Crystal record: DySm2Co2P2 (Pbcm)

The starting structure is that of Dy3Rh2Ge2 (Pbcm), with the Dy on one of its sites replaced by Sm, Rh replaced by Co, and Ge replaced by P.

Method
VASP relaxed the atoms and the lattice in PBE, with PBE PAW potentials (P, Co, Sm_3, Dy_3), a 520 eV cutoff, Gaussian smearing of 0.1 eV and 5×4×2 k-points along the computed cell's own vectors. The spins are collinear and spin–orbit coupling is left out, so no moment has an orbital part. An atom's moment is the part within a sphere round it, so the atoms' moments needn't add up to the cell's.

Computing times, on virtual CPUs of a shared Intel Xeon server
Method | k-points | Work | Runs | Total CPU time
PBE (VASP) | 5×4×2 | 1 cell of 28 atoms, relaxed | 5 | 12 h
A total includes any relaxation, mostly from another method's geometry, and further runs for band edges, spin states, other properties or references, whose cells and meshes can differ.

The 4f electrons of Sm are frozen in the core, as in Sm³⁺, so no computed moment includes theirs. By Hund's rules the free ion has 0.71 μB, from spin and orbit together, and a crystal's field can lower that. The 4f electrons of Dy are frozen in the core, as in Dy³⁺, so no computed moment includes theirs. By Hund's rules the free ion has 10 μB, from spin and orbit together, and a crystal's field can lower that. The PBE formation energy is against the pure elements, each relaxed by the same method, and has no fitted corrections. In a test on known compounds, such values lay typically 0.05 eV per atom from measured enthalpies, and over 0.18 in one case of ten. It doesn't show whether the crystal is stable against other compounds.

Structure
The crystal is orthorhombic, Pbcm (No. 57), with a = 5.592 Å, b = 7.536 Å, c = 12.329 Å. These and the sites are of the conventional cell, and the computed one has 28 atoms.

Element | Site | Position | Spin moment in PBE, without the 4f electrons of Sm and Dy (μB)
P | 4d | 0.1744, 0.0811, 1/4 | 0.00
P | 4c | 0.6010, 1/4, 0 | 0.00
Co | 8e | 0.3804, 0.0256, 0.0851 | 0.00
Sm | 8e | 0.1257, 0.3821, 0.1049 | 0.00
Dy | 4d | 0.6209, 0.2373, 1/4 | 0.00

Results
Net spin moment of the 28-atom cell, without the 4f electrons of Sm and Dy: PBE gives 0.00 μB
Formation energy: PBE gives −0.843 eV/atom
Volume: PBE gives 18.55 Å³ per atom

In PBE the state given has no atom with a moment of 0.1 μB or more, and no gap or one of under 0.1 eV. Its spins started with sizes of 2.5 μB on Co. The crystal was first relaxed from a start with parallel spins, and two other patterns of signs were then tried at that geometry. Both ended with much the same moments as the first. An order that wasn't tried may lie lower. The relaxation kept the symmetry of the atoms and their starting spins. Any distortions of under 0.02 Å were then averaged out.